Relaxed structures: InSe

Shear strain was applied to InSe between [1-100] and [11-20]. The strain is the decrease of the right angle between them, in hundredths of a radian. Only the atoms relaxed in the strained cells.

InSe (R3m), +1.12% shear strain between [1-100] and [11-20], relaxed in HSE06+D3 (VASP):
4
Lattice="3.4757 -1.9937 0 0.0225 4.0265 0 -2.3247 -0.013 8.5763" pbc="T T T"
In 0 0.006 0
Se 1.174 2.017 1.25
Se -1.151 2 4.535
In 1.174 2.023 5.787

InSe (R3m), +1.12% shear strain between [1-100] and [11-20], relaxed in r2SCAN+D3(BJ) (our DFT code):
4
Lattice="3.4728 -1.992 0 0.0225 4.023 0 -2.3227 -0.013 8.436" pbc="T T T"
In 0 0.007 0.02
Se 1.173 2.015 1.282
Se -1.15 1.998 4.408
In 1.172 2.021 5.671

InSe (R3m), +1.12% shear strain between [1-100] and [11-20], relaxed in LDA (VASP):
4
Lattice="3.4339 -1.9697 0 0.0223 3.978 0 -2.2967 -0.0129 8.1335" pbc="T T T"
In 0 0.008 0.049
Se 1.159 1.994 1.319
Se -1.137 1.974 4.167
In 1.16 1.997 5.438

InSe (R3m), +1.12% shear strain between [1-100] and [11-20], relaxed in r2SCAN+rVV10 (our DFT code):
4
Lattice="3.4698 -1.9903 0 0.0225 4.0196 0 -2.3207 -0.013 8.4171" pbc="T T T"
In 0 0.007 0.023
Se 1.172 2.014 1.29
Se -1.149 1.996 4.387
In 1.171 2.019 5.655

InSe (R3m), +2.25% shear strain between [1-100] and [11-20], relaxed in HSE06+D3 (VASP):
4
Lattice="3.4644 -1.974 0 0.0453 4.0265 0 -2.3247 -0.0262 8.5763" pbc="T T T"
In 3.464 -1.962 -0.001
Se 1.185 2.02 1.249
Se -1.139 1.988 4.535
In 1.185 2.032 5.787

InSe (R3m), +2.25% shear strain between [1-100] and [11-20], relaxed in rVV10 (our DFT code):
4
Lattice="3.5421 -2.0183 0 0.0463 4.1168 0 -2.3768 -0.0267 8.3519" pbc="T T T"
In 0 0.015 0.06
Se 1.212 2.069 1.341
Se -1.165 2.029 4.292
In 1.212 2.076 5.575

InSe (R3m), +2.25% shear strain between [1-100] and [11-20], relaxed in r2SCAN+D3(BJ) (our DFT code):
4
Lattice="3.4614 -1.9723 0 0.0453 4.023 0 -2.3227 -0.0261 8.436" pbc="T T T"
In 0 0.014 0.02
Se 1.184 2.02 1.282
Se -1.138 1.984 4.408
In 1.184 2.03 5.671

InSe (R3m), +2.25% shear strain between [1-100] and [11-20], relaxed in LDA (VASP):
4
Lattice="3.4226 -1.9502 0 0.0448 3.978 0 -2.2967 -0.0258 8.1335" pbc="T T T"
In 0 0.016 0.049
Se 1.171 1.999 1.319
Se -1.126 1.959 4.167
In 1.17 2.006 5.438

InSe (R3m), +2.25% shear strain between [1-100] and [11-20], relaxed in vdW-DF2 (VASP):
4
Lattice="3.6575 -2.0841 0 0.0478 4.251 0 -2.4543 -0.0276 8.6446" pbc="T T T"
In 0.001 0.013 0.05
Se 1.252 2.135 1.321
Se -1.204 2.098 4.509
In 1.25 2.144 5.782

InSe (R3m), +2.25% shear strain between [1-100] and [11-20], relaxed in r2SCAN+rVV10 (our DFT code):
4
Lattice="3.4585 -1.9706 0 0.0452 4.0196 0 -2.3207 -0.0261 8.4171" pbc="T T T"
In 0 0.014 0.024
Se 1.183 2.018 1.29
Se -1.138 1.982 4.388
In 1.183 2.028 5.655

InSe (R3m), +3.38% shear strain between [1-100] and [11-20], relaxed in HSE06+D3 (VASP):
4
Lattice="3.453 -1.9543 0 0.068 4.0265 0 -2.3247 -0.0393 8.5763" pbc="T T T"
In 3.453 -1.937 -0.001
Se 1.196 2.023 1.248
Se -1.127 1.976 4.536
In 1.196 2.043 5.787

InSe (R3m), +3.38% shear strain between [1-100] and [11-20], relaxed in rVV10 (our DFT code):
4
Lattice="3.5305 -1.9981 0 0.0696 4.1168 0 -2.3768 -0.0402 8.3519" pbc="T T T"
In 0 0.023 0.06
Se 1.223 2.074 1.341
Se -1.153 2.014 4.292
In 1.223 2.084 5.575

InSe (R3m), +3.38% shear strain between [1-100] and [11-20], relaxed in r2SCAN+D3(BJ) (our DFT code):
4
Lattice="3.4501 -1.9526 0 0.068 4.023 0 -2.3227 -0.0393 8.436" pbc="T T T"
In 0 0.02 0.02
Se 1.195 2.023 1.282
Se -1.127 1.971 4.408
In 1.195 2.04 5.671

InSe (R3m), +3.38% shear strain between [1-100] and [11-20], relaxed in LDA (VASP):
4
Lattice="3.4114 -1.9308 0 0.0672 3.978 0 -2.2967 -0.0388 8.1335" pbc="T T T"
In 0.001 0.024 0.049
Se 1.183 2.004 1.319
Se -1.115 1.944 4.167
In 1.181 2.014 5.438

InSe (R3m), +3.38% shear strain between [1-100] and [11-20], relaxed in vdW-DF2 (VASP):
4
Lattice="3.6455 -2.0633 0 0.0718 4.251 0 -2.4543 -0.0415 8.6446" pbc="T T T"
In 0.001 0.02 0.05
Se 1.264 2.141 1.321
Se -1.192 2.084 4.509
In 1.261 2.153 5.782

InSe (R3m), +3.38% shear strain between [1-100] and [11-20], relaxed in r2SCAN+rVV10 (our DFT code):
4
Lattice="3.4471 -1.951 0 0.0679 4.0196 0 -2.3207 -0.0392 8.4171" pbc="T T T"
In 0 0.021 0.024
Se 1.195 2.022 1.29
Se -1.126 1.968 4.388
In 1.194 2.037 5.655
